Relaxed structures: AlN

Films of AlN with (10-10) faces were cut to different thicknesses. Each has the bulk's composition, and bare surfaces. The in-plane lattice was held at the bulk's, and all atoms relaxed.

The (10-10) surface of AlN (P63mc), 5.4 Å film, relaxed in PBEsol (VASP):
8
Lattice="3.1137 0 0 0 4.9836 0 0 0 16.5953" pbc="T T F"
N 1.557 1.845 6.542
Al 1.557 0.094 6.82
Al 0 2.455 7.243
N 0 4.327 7.393
N 0 1.836 9.202
Al 0 4.946 9.352
Al 1.557 2.586 9.775
N 1.557 4.337 10.053

The (10-10) surface of AlN (P63mc), 8.1 Å film, relaxed in PBEsol (VASP):
12
Lattice="3.1137 0 0 0 4.9836 0 0 0 19.2918" pbc="T T F"
N 1.557 1.859 6.543
Al 1.557 0.103 6.771
Al 0 2.44 7.309
N 0 4.339 7.397
N 0 1.873 9.197
Al 0 4.96 9.254
Al 1.557 2.469 10.038
N 1.557 4.365 10.095
N 1.557 1.847 11.894
Al 1.557 4.932 11.982
Al 0 2.595 12.521
N 0 4.35 12.748

The (10-10) surface of AlN (P63mc), 10.8 Å film, relaxed in PBEsol (VASP):
16
Lattice="3.1137 0 0 0 4.9836 0 0 0 21.9883" pbc="T T F"
N 1.557 1.861 6.543
Al 1.557 0.105 6.763
Al 0 2.438 7.319
N 0 4.341 7.397
N 0 1.88 9.199
Al 0 4.972 9.24
Al 1.557 2.461 10.074
N 1.557 4.368 10.098
N 1.557 1.876 11.891
Al 1.557 4.952 11.914
Al 0 2.48 12.748
N 0 4.372 12.789
N 0 1.849 14.591
Al 0 4.93 14.669
Al 1.557 2.597 15.225
N 1.557 4.353 15.445
